Tetragonal LaHf2Ni from first principles

LaHf2Ni was derived from LaSc2Ni (P4/mmm) by replacing Sc by Hf.

We optimised the atoms and lattice with plane-wave r2SCAN, keeping the symmetry. For comparison we relaxed it with the hybrid HSE06.

Computing times, on virtual CPUs of a shared AMD EPYC server
Method | k-points | One run
r2SCAN | 12×12×5 | 55 s on 1 CPU
r2SCAN+rVV10 | 12×12×5 | 41 s on 1 CPU
HISS+SOC | 10×10×4 | 3.8 min on 16 CPUs
HSE06 | 10×10×4 | 70 s on 4 CPUs
PBEsol+DMFT (w2dynamics) | 14×14×6 | not given
One run is the wall time to compute the 4-atom cell from scratch, at fixed geometry with those k-points, plus any analysis of its bands, orbitals and charges, which differs between methods. DMFT's k-points and times are for primitive cells, which can have fewer atoms, and one run covers its bands and all the iterations of its loop.

The properties listed below are for a state with no moment on Ni. The plasma energy is the unscreened one, from the bands' slopes on the Fermi surface, which was sampled on a fine grid of its own, and not on the k-mesh. It is not the plasmon's energy, which is shifted by transitions between bands. Among metals that have been measured, Drude fits to optical data mostly come within 10% of such values for simple and noble metals. They are up to about 40% lower for transition metals and their compounds, and lower still for strongly correlated ones. The mean over directions is a root mean square. Spin-orbit coupling can matter with Hf: in tests on metals with 5d elements, it lowered the plasma energy by 5% typically and 17% at most. The product ρλ of resistivity and mean free path follows from the Fermi surface alone, which was sampled on a fine grid of its own, and not on the k-mesh. It assumes one mean free path λ for all electrons, and gives neither ρ nor λ by itself. The smaller it is, the less resistivity a thin film's or wire's surfaces add. As a guide to real films it is rough: among metals that have been measured, fits to resistivity against thickness match it for some, and are larger for most, at times tenfold. The mean over directions is a harmonic one. Spin-orbit coupling can matter with Hf: in tests on W and Pt, it raised ρλ by 10 to 25%. HSE06 tends to make a metal's bands too wide and its moments too large, so a GGA is often nearer to measurement.

Formation energy (eV/atom): r2SCAN gives 0.005, HSE06 gives 0.058
Volume per atom (Å³): r2SCAN gives 21.38, HSE06 gives 21.71
Drude plasma energy (mean over directions), in eV: r2SCAN gives 3.95
Resistivity times mean free path, ρλ (mean over directions), in 10⁻¹⁶ Ω m²: r2SCAN gives 12.8

It has no band gap in r2SCAN. It has none in HISS+SOC or HSE06 either. Dynamical mean-field theory (PBEsol+DMFT in w2dynamics; U = 8.5 eV and J = 0.93 eV on Ni d; no 4f states) describes the paramagnet at 600 K. Such results depend on U and J. The paramagnet is a Fermi liquid. It has a mass enhancement of 1.1 and no large unscreened d moment.

At 0 K, r2SCAN finds no imaginary vibration at the zone centre, though PBEsol in a DFT program finds an imaginary vibration in a supercell of 128 atoms, which may only come from too few k-points.

data_LaHf2Ni
_symmetry_space_group_name_H-M 'P4/mmm'
_symmetry_Int_Tables_number 123
_cell_length_a 3.272
_cell_length_b 3.272
_cell_length_c 7.986
_cell_angle_alpha 90
_cell_angle_beta 90
_cell_angle_gamma 90
loop_
_atom_site_label
_atom_site_fract_x
_atom_site_fract_y
_atom_site_fract_z
Hf1 0.5 0.5 0.3146
Ni1 0 0 0.5
La1 0 0 0